Relaxed structures: Cu15In4

The amount of Pd in Cu15In4 was varied, by putting it in place of one Cu atom (site 4 of 6) in cells of 38 and 19 atoms. In each cell the atoms and the lattice relaxed.

Cu15In4 (P4/mmm), relaxed in HISS:
{"group": "P4/mmm", "cell": {"a": 3.806, "c": 18.655}, "sites": [["Cu", "1c", 0.5, 0.5, 0], ["Cu", "2e", 0, 0.5, 0.5], ["Cu", "2h", 0.5, 0.5, 0.1843], ["Cu", "2h", 0.5, 0.5, 0.3956], ["Cu", "4i", 0, 0.5, 0.0823], ["Cu", "4i", 0, 0.5, 0.2907], ["In", "2g", 0, 0, 0.1863], ["In", "2g", 0, 0, 0.3953]]}

Pd substituting for Cu (site 4 of 6) in Cu15In4 (P4/mmm), 3.33% Pd, relaxed in r2SCAN:
38
Lattice="-3.7607 3.8355 0 -3.7607 -3.8355 0 3.7607 0 18.2526" pbc="T T T"
Pd -5.641 0 1.414
Cu -3.761 -1.918 1.456
Cu -1.88 0 1.486
Cu -3.761 1.918 1.456
Cu -1.88 -1.882 3.405
In -3.785 0 3.372
In 0.024 0 3.372
Cu -1.88 1.882 3.405
Cu -3.761 -1.918 5.302
Cu -5.641 0 5.313
Cu -1.88 0 5.288
Cu -3.761 1.918 5.302
Cu -1.88 -1.92 7.214
In -3.753 0 7.222
In -0.008 0 7.222
Cu -1.88 1.92 7.214
Cu 0 -1.918 9.131
Cu -1.88 0 9.14
Cu 1.88 0 9.126
Cu 0 1.918 9.131
Cu -1.88 -1.914 11.044
In -3.769 0 11.044
In 0.008 0 11.044
Cu -1.88 1.914 11.044
Cu -1.88 0 12.95
Cu 0 -1.918 12.961
Cu 1.88 0 12.973
Cu 0 1.918 12.961
Cu -1.88 -1.93 14.899
In -3.735 0 14.875
In -0.026 0 14.875
Cu -1.88 1.93 14.899
Cu 1.88 0 16.731
Cu 0 -1.918 16.76
Cu -1.88 0 16.839
Cu 0 1.918 16.76
Cu 1.88 -1.833 18.211
Cu 1.88 1.833 18.211

Pd substituting for Cu (site 4 of 6) in Cu15In4 (P4/mmm), 3.33% Pd, relaxed in PBEsol:
38
Lattice="-3.7501 3.8104 0 -3.7501 -3.8104 0 3.7501 0 18.1506" pbc="T T T"
Cu -3.75 -1.905 1.446
Pd -5.625 0 1.409
Cu -3.75 1.905 1.446
Cu -1.875 0 1.486
Cu -1.875 -1.872 3.386
In -3.774 0 3.355
In 0.024 0 3.355
Cu -1.875 1.872 3.386
Cu -3.75 -1.905 5.273
Cu -5.625 0 5.284
Cu -1.875 0 5.258
Cu -3.75 1.905 5.273
Cu -1.875 -1.907 7.172
In -3.743 0 7.183
In -0.007 0 7.183
Cu -1.875 1.907 7.172
Cu 0 -1.905 9.08
Cu -1.875 0 9.089
Cu 1.875 0 9.075
Cu 0 1.905 9.08
Cu -1.875 -1.901 10.984
In -3.758 0 10.981
In 0.008 0 10.981
Cu -1.875 1.901 10.984
Cu 0 -1.905 12.888
Cu -1.875 0 12.876
Cu 1.875 0 12.901
Cu 0 1.905 12.888
Cu -1.875 -1.918 14.811
In -3.721 0 14.791
In -0.029 0 14.791
Cu -1.875 1.918 14.811
Cu 1.875 0 16.628
Cu 0 -1.905 16.668
Cu -1.875 0 16.749
Cu 0 1.905 16.668
Cu 1.875 -1.819 18.11
Cu 1.875 1.819 18.11

Pd substituting for Cu (site 4 of 6) in Cu15In4 (P4/mmm), 6.67% Pd, relaxed in r2SCAN:
19
Lattice="3.8185 0 0 0 3.8264 0 0 0 18.1478" pbc="T T T"
Cu 0 1.913 1.404
Pd 1.909 0 1.469
In 0 0 3.352
Cu 1.909 1.913 3.467
Cu 1.909 0 5.278
Cu 0 1.913 5.29
Cu 1.909 1.913 7.148
In 0 0 7.194
Cu 1.909 0 9.088
Cu 0 1.913 9.084
In 0 0 10.983
Cu 1.909 1.913 11.01
Cu 1.909 0 12.895
Cu 0 1.913 12.888
In 0 0 14.788
Cu 1.909 1.913 14.793
Cu 1.909 0 16.645
Cu 0 1.913 16.649
Cu 1.909 1.913 18.053

Pd substituting for Cu (site 4 of 6) in Cu15In4 (P4/mmm), 6.67% Pd, relaxed in PBEsol:
19
Lattice="3.7969 0 0 0 3.802 0 0 0 18.0869" pbc="T T T"
Cu 0 1.901 1.402
Pd 1.898 0 1.466
In 0 0 3.343
Cu 1.898 1.901 3.449
Cu 1.898 0 5.26
Cu 0 1.901 5.274
Cu 1.898 1.901 7.125
In 0 0 7.17
Cu 1.898 0 9.058
Cu 0 1.901 9.054
In 0 0 10.945
Cu 1.898 1.901 10.973
Cu 0 1.901 12.843
Cu 1.898 0 12.851
In 0 0 14.738
Cu 1.898 1.901 14.739
Cu 1.898 0 16.59
Cu 0 1.901 16.593
Cu 1.898 1.901 17.996

Pd substituting for Cu (site 4 of 6) in Cu15In4 (P4/mmm), 6.67% Pd, relaxed in HISS:
19
Lattice="3.8309 0 0 0 3.8679 0 0 0 18.4185" pbc="T T T"
Pd 1.915 0 1.531
Cu 0 1.934 1.473
In 0 0 3.41
Cu 1.915 1.934 3.496
Cu 1.915 0 5.357
Cu 0 1.934 5.377
In 0 0 7.3
Cu 1.915 1.934 7.269
Cu 1.915 0 9.222
Cu 0 1.934 9.213
In 0 0 11.139
Cu 1.915 1.934 11.15
Cu 1.915 0 13.071
Cu 0 1.934 13.066
In 0 0 14.985
Cu 1.915 1.934 15.019
Cu 1.915 0 16.887
Cu 0 1.934 16.872
Cu 1.915 1.934 18.348

Pd substituting for Cu (site 4 of 6) in Cu15In4 (P4/mmm), 6.67% Pd, relaxed in HSE06:
19
Lattice="3.8483 0 0 0 3.8702 0 0 0 18.4449" pbc="T T T"
Pd 1.924 0 1.525
Cu 0 1.935 1.455
In 0 0 3.405
Cu 1.924 1.935 3.499
Cu 1.924 0 5.359
Cu 0 1.935 5.377
In 0 0 7.308
Cu 1.924 1.935 7.271
Cu 1.924 0 9.235
Cu 0 1.935 9.227
In 0 0 11.158
Cu 1.924 1.935 11.174
Cu 1.924 0 13.098
Cu 0 1.935 13.091
In 0 0 15.019
Cu 1.924 1.935 15.044
Cu 1.924 0 16.921
Cu 0 1.935 16.911
Cu 1.924 1.935 18.373
